Relaxed structures: Y3Zr2N4

In Y3Zr2N4, every Y atom was replaced by La or Lu. Each began in the structure of Y3Zr2N4, and the atoms and the lattice relaxed within its symmetry.

Y3Zr2N4 (P-3m1), relaxed in LAK (VASP):
{"group": "P-3m1", "cell": {"a": 3.393, "c": 14.147}, "sites": [["N", "2c", 0, 0, 0.283], ["N", "2d", "1/3", "2/3", 0.1026], ["Y", "1a", 0, 0, 0], ["Y", "2d", "1/3", "2/3", 0.3857], ["Zr", "2d", "1/3", "2/3", 0.8035]]}

Y3Zr2N4 (P-3m1), relaxed in OFR2 (VASP):
{"group": "P-3m1", "cell": {"a": 3.34, "c": 13.958}, "sites": [["N", "2c", 0, 0, 0.2846], ["N", "2d", "1/3", "2/3", 0.1027], ["Y", "1a", 0, 0, 0], ["Y", "2d", "1/3", "2/3", 0.3851], ["Zr", "2d", "1/3", "2/3", 0.804]]}

La3Zr2N4 (P-3m1), relaxed in PBEsol (our DFT code):
{"group": "P-3m1", "cell": {"a": 3.366, "c": 15.39}, "sites": [["La", "1a", 0, 0, 0], ["La", "2d", "1/3", "2/3", 0.3707], ["N", "2c", 0, 0, 0.2679], ["N", "2d", "1/3", "2/3", 0.1106], ["Zr", "2d", "1/3", "2/3", 0.811]]}

La3Zr2N4 (P-3m1), relaxed in LAK (VASP):
{"group": "P-3m1", "cell": {"a": 3.455, "c": 15.575}, "sites": [["La", "1a", 0, 0, 0], ["La", "2d", "1/3", "2/3", 0.3719], ["N", "2c", 0, 0, 0.2659], ["N", "2d", "1/3", "2/3", 0.11], ["Zr", "2d", "1/3", "2/3", 0.8103]]}

La3Zr2N4 (P-3m1), relaxed in OFR2 (VASP):
{"group": "P-3m1", "cell": {"a": 3.384, "c": 15.393}, "sites": [["La", "1a", 0, 0, 0], ["La", "2d", "1/3", "2/3", 0.3711], ["N", "2c", 0, 0, 0.2673], ["N", "2d", "1/3", "2/3", 0.1097], ["Zr", "2d", "1/3", "2/3", 0.8108]]}

Lu3Zr2N4 (P-3m1), relaxed in PBEsol (our DFT code):
{"group": "P-3m1", "cell": {"a": 3.272, "c": 13.557}, "sites": [["Lu", "1a", 0, 0, 0], ["Lu", "2d", "1/3", "2/3", 0.3895], ["N", "2c", 0, 0, 0.2922], ["N", "2d", "1/3", "2/3", 0.1008], ["Zr", "2d", "1/3", "2/3", 0.8022]]}

Lu3Zr2N4 (P-3m1), relaxed in LAK (VASP):
{"group": "P-3m1", "cell": {"a": 3.337, "c": 13.769}, "sites": [["Lu", "1a", 0, 0, 0], ["Lu", "2d", "1/3", "2/3", 0.3917], ["N", "2c", 0, 0, 0.2905], ["N", "2d", "1/3", "2/3", 0.101], ["Zr", "2d", "1/3", "2/3", 0.801]]}

Lu3Zr2N4 (P-3m1), relaxed in OFR2 (VASP):
{"group": "P-3m1", "cell": {"a": 3.286, "c": 13.582}, "sites": [["Lu", "1a", 0, 0, 0], ["Lu", "2d", "1/3", "2/3", 0.3903], ["N", "2c", 0, 0, 0.2921], ["N", "2d", "1/3", "2/3", 0.1007], ["Zr", "2d", "1/3", "2/3", 0.8018]]}

Lu3Zr2N4 (P-3m1), held on the lattice of Y3Zr2N4, relaxed in r2SCAN (our DFT code):
{"group": "P-3m1", "cell": {"a": 3.357, "c": 14.043}, "sites": [["Lu", "1a", 0, 0, 0], ["Lu", "2d", "1/3", "2/3", 0.384], ["N", "2c", 0, 0, 0.2874], ["N", "2d", "1/3", "2/3", 0.0995], ["Zr", "2d", "1/3", "2/3", 0.8043]]}

Lu3Zr2N4 (P-3m1), held on the lattice of Y3Zr2N4, relaxed in PBEsol (our DFT code):
{"group": "P-3m1", "cell": {"a": 3.325, "c": 13.948}, "sites": [["Lu", "1a", 0, 0, 0], ["Lu", "2d", "1/3", "2/3", 0.3833], ["N", "2c", 0, 0, 0.288], ["N", "2d", "1/3", "2/3", 0.0995], ["Zr", "2d", "1/3", "2/3", 0.805]]}

Lu3Zr2N4 (P-3m1), held on the lattice of Y3Zr2N4, relaxed in LAK (VASP):
{"group": "P-3m1", "cell": {"a": 3.393, "c": 14.148}, "sites": [["Lu", "1a", 0, 0, 0], ["Lu", "2d", "1/3", "2/3", 0.3869], ["N", "2c", 0, 0, 0.2868], ["N", "2d", "1/3", "2/3", 0.0998], ["Zr", "2d", "1/3", "2/3", 0.8032]]}

Lu3Zr2N4 (P-3m1), held on the lattice of Y3Zr2N4, relaxed in OFR2 (VASP):
{"group": "P-3m1", "cell": {"a": 3.34, "c": 13.959}, "sites": [["Lu", "1a", 0, 0, 0], ["Lu", "2d", "1/3", "2/3", 0.3847], ["N", "2c", 0, 0, 0.2882], ["N", "2d", "1/3", "2/3", 0.0996], ["Zr", "2d", "1/3", "2/3", 0.8042]]}
